K2CrAs2O8 (Pba2)

The starting structure is that of Na2VP2O8 (P4bm), with V replaced by Cr, Na replaced by K, and P replaced by As.

VASP relaxed the atoms and the lattice in PBE+U, with PBE PAW potentials (O, K_sv, Cr_pv, As), a 520 eV cutoff, Gaussian smearing of 0.05 eV, U = 3.7 eV on Cr d and 3×3×4 k-points along the computed cell's own vectors. r2SCAN was run once at that geometry, with no U, from the same starting spins. Its potential for Cr has the 3p shell in the core. The spins are collinear and spin–orbit coupling is left out, so no moment has an orbital part. An atom's moment is the part within a sphere round it, so the atoms' moments needn't add up to the cell's. In a test, such moments on V to Ni lay typically 0.2 to 0.4 μB from measured ordered moments. In a test, a search of spin orders like the one below ended with antiparallel spins for three in four known antiferromagnets, and with parallel ones for seven in eight ferromagnets.

Computing times, on virtual CPUs of a shared Intel Xeon server
Method | k-points | Work | Runs | Total CPU time
PBE+U (VASP) | 3×3×4 | 1 cell of 26 atoms, relaxed | 18 | 15 h
r2SCAN (VASP) | 3×3×4 | 1 cell of 26 atoms, fixed geometry | 1 | 1.8 h
A total includes any relaxation, mostly from another method's geometry, and further runs for band edges, spin states, other properties or references, whose cells and meshes can differ.

The PBE+U formation energy is against the pure elements, each relaxed by the same method but with no U on Cr. It includes the fitted corrections of Wang et al. (2021) that the Materials Project uses: −0.687 eV for each O and −1.999 eV for each Cr. In a test on known compounds, such values lay typically 0.05 eV per atom from measured enthalpies, and over 0.18 in one case of ten. It doesn't show whether the crystal is stable against other compounds.

Net spin moment of the 26-atom cell: PBE+U gives 4.00 μB, r2SCAN gives 4.00 μB
Formation energy: PBE+U gives −1.922 eV/atom
Volume: PBE+U gives 16.81 Å³ per atom

In PBE+U the state given has parallel spins, and a gap at the computed k-points. Its spins started with sizes of 4 μB on Cr. The crystal was first relaxed from a start with parallel spins, and one other pattern of signs was then tried at that geometry. The first state was taken further. The other had antiparallel spins that cancel, and lay 79 meV per atom of Cr above it. An order that wasn't tried may lie lower. While the symmetry was kept, the lowest of these states had partly filled d levels and no gap. So it was relaxed again with no symmetry, which lets the d orbitals fill otherwise. That lowered it by 15 meV per atom, and gave the structure and values here. The orders weren't compared again. Any distortions of under 0.02 Å were then averaged out. The crystal started in the space group P4bm and ended in Pba2. That change may belong to this one state at 0 K, and need not be seen in a sample.

The crystal is orthorhombic (Pba2). Its 26-atom cell in fractional coordinates:
a, b, c = 8.639, 8.831, 5.728 Å; α, β, γ = 90°, 90°, 90°
O 0.4999 0.9998 0.8539
O 0.9999 0.4998 0.8539
O 0.1974 0.079 0.8384
O 0.8025 0.9205 0.8384
O 0.9146 0.2024 0.8557
O 0.0853 0.7972 0.8557
O 0.4146 0.2972 0.8557
O 0.3025 0.579 0.8384
O 0.6974 0.4205 0.8384
O 0.5853 0.7024 0.8557
O 0.4999 0.4998 0.234
O 0.9999 0.9998 0.234
O 0.1368 0.62 0.2773
O 0.6368 0.8796 0.2773
O 0.3631 0.12 0.2773
O 0.8631 0.3796 0.2773
K 0.1711 0.3294 0.5014
K 0.3288 0.8294 0.5014
K 0.8288 0.6702 0.5014
K 0.6711 0.1702 0.5014
Cr 0.4999 0.4998 0.9456
Cr 0.9999 0.9998 0.9456
As 0.8635 0.3689 0.9863
As 0.3635 0.1307 0.9863
As 0.6364 0.8689 0.9863
As 0.1364 0.6307 0.9863

Spin moments in μB, in the same order of atoms:
PBE+U: 0.00 0.00 −0.01 −0.01 −0.01 −0.01 −0.01 −0.01 −0.01 −0.01 −0.15 −0.15 0.00 0.00 0.00 0.00 0.00 0.00 0.00 0.00 2.12 2.12 0.01 0.01 0.01 0.01
r2SCAN: 0.01 0.01 0.00 0.00 0.00 0.00 0.00 0.00 0.00 0.00 −0.10 −0.10 0.00 0.00 0.00 0.00 0.00 0.00 0.00 0.00 2.00 2.00 0.01 0.01 0.01 0.01